Crystal record: MgCd3Zn3S7 (R3m)

MgCd3Zn3S7 was built from MgCd3Zn3Se7 (R3m; itself made from ZnSe by substitution) by replacing Se by S.

We optimised the atoms and lattice with plane-wave r2SCAN in our DFT code, keeping the symmetry. We then ran the hybrid HSE06 (VASP) on the result.

Computing times, on virtual CPUs of a shared AMD EPYC server
Method | k-points | One run
r2SCAN (our DFT code) | 7×7×7 | 3.2 min on 1 CPU
r2SCAN+D4 (our DFT code) | 7×7×7 | 2.3 min on 1 CPU
revM11 (VASP) | 4×4×4 | not given
HSE06 (VASP) | 4×4×4 | not given
One run is the wall time to compute the 14-atom cell from scratch, at fixed geometry with those k-points, plus any analysis of its bands, orbitals and charges, which differs between methods.

The formation energy's elemental references include the S8 molecule. For the thermal conductivity, force constants were fitted to randomly displaced supercells, with k-meshes of their own, for the phonons' Boltzmann equation with three-phonon, four-phonon and isotope scattering. The crystal is perfect, ordered and at its 0 K volume, and conduction and scattering by electrons are left out. With r2SCAN or PBEsol, half of about 90 measured crystals came within a fifth and nine in ten within a factor of 2, not counting the softest and most anharmonic, for which no value is given. A random alloy can conduct several times less than an ordered one, and tens of times less if its masses differ widely. A learned potential lacks long-range dipole forces, and is typically 10 to 25% from DFT. A review of the runs doubts the band gap from revM11 (VASP), as the k-mesh, or the interpolation on it, may be too coarse.

The crystal is trigonal, R3m (No. 160, hexagonal axes), with a = 3.972 Å, c = 68.926 Å. Its sites are Mg 3a (0, 0, 0.2873); Zn 3a (0, 0, 0.9997), 3a (0, 0, 0.4284), 3a (0, 0, 0.8569); S 3a (0, 0, 0.6768), 3a (0, 0, 0.3947), 3a (0, 0, 0.1053), 3a (0, 0, 0.8232), 3a (0, 0, 0.5338), 3a (0, 0, 0.2519), 3a (0, 0, 0.9659); Cd 3a (0, 0, 0.7135), 3a (0, 0, 0.1420), 3a (0, 0, 0.5705).

Method | Band gap (eV) | Formation energy (eV/atom) | Volume per atom (Å³) | Mean lattice thermal conductivity at 300 K (W/(m K))
r2SCAN | 1.97 | −0.989 | 22.42 | 7.82
HSE06 | 2.59 | n/a | n/a | n/a

In r2SCAN the gap is direct; the valence edge is mainly S p; the conduction edge is mainly Zn s, S s and Cd s. revM11 typically makes a semiconductor's gap 4.3 eV too wide. The hybrid revM11 in the program VASP disagrees on the band gap, giving 11.69 eV.

At 0 K, r2SCAN finds no imaginary vibration at the zone centre.